AlSiGeNbO8 (I-4m2)

AlSiGeNbO8 was built from LaSi2NbO8 (I-4m2; itself made from HfSiO4 by substitution) by replacing 50% of the Si by Ge in an ordered pattern, then replacing La by Al.

Method
The geometry is from LDA (420 eV cutoff) under symmetry constraints. Single-point runs followed with the hybrid HSE06+D3(BJ). Values from the machine-learned potential SevenNet-l3i5 and r2SCAN follow a separate relaxation.

Computing times, on virtual CPUs of a shared Intel Xeon (Granite Rapids) server
Method | k-points | One run
LDA | 6×6×6 | 48 s on 1 CPU
r2SCAN | 6×6×6 | 28 s on 1 CPU
HSE06+D3(BJ) | 3×3×3 | 50 s on 1 CPU
SevenNet-l3i5 | n/a | 1.2 s on 1 CPU
One run is the wall time to compute the 12-atom cell from scratch, at fixed geometry with those k-points, plus any analysis of its bands, orbitals and charges, which differs between methods.

The HSE06+D3(BJ) k-mesh misses a band edge, which was reached by a step of 0.08 eV along the LDA bands.

Structure
The crystal is tetragonal, I-4m2 (No. 119), with a = 6.281 Å, c = 6.023 Å. Its sites are O 8i (0, 0.191, 0.314), 8i (0.306, 0, 0.052); Ge 2d (1/2, 0, 1/4); Si 2b (0, 0, 1/2); Nb 2a (0, 0, 0); Al 2c (0, 1/2, 1/4). Nb has 8 O at 1.95 to 2.24 Å; Al has 8 O at 1.98 to 2.19 Å; Si has 4 O at 1.64 Å.

Stability
At 0 K, LDA finds no imaginary vibration at the zone centre, though SevenNet-l3i5 finds it unstable, with imaginary vibration at the zone centre (down to 94i cm⁻¹).

Properties
Property | Method and value
Band gap (eV) | LDA gives 3.43, HSE06+D3(BJ) gives 5.11, r2SCAN gives 3.79
Formation energy (eV/atom) | LDA gives −2.719, SevenNet-l3i5 gives −2.280, r2SCAN gives −2.566
Volume per atom (Å³) | LDA gives 9.90, SevenNet-l3i5 gives 10.50, r2SCAN gives 10.13
Bulk modulus (GPa) | LDA gives 238
Harmonic-mean electron mass (m_e) | LDA gives 1.543, r2SCAN gives 1.911
Harmonic-mean hole mass (m_e) | LDA gives 2.27, r2SCAN gives 2.33

In LDA the gap is indirect; the valence edge is mainly O p; the conduction edge is mainly Nb d.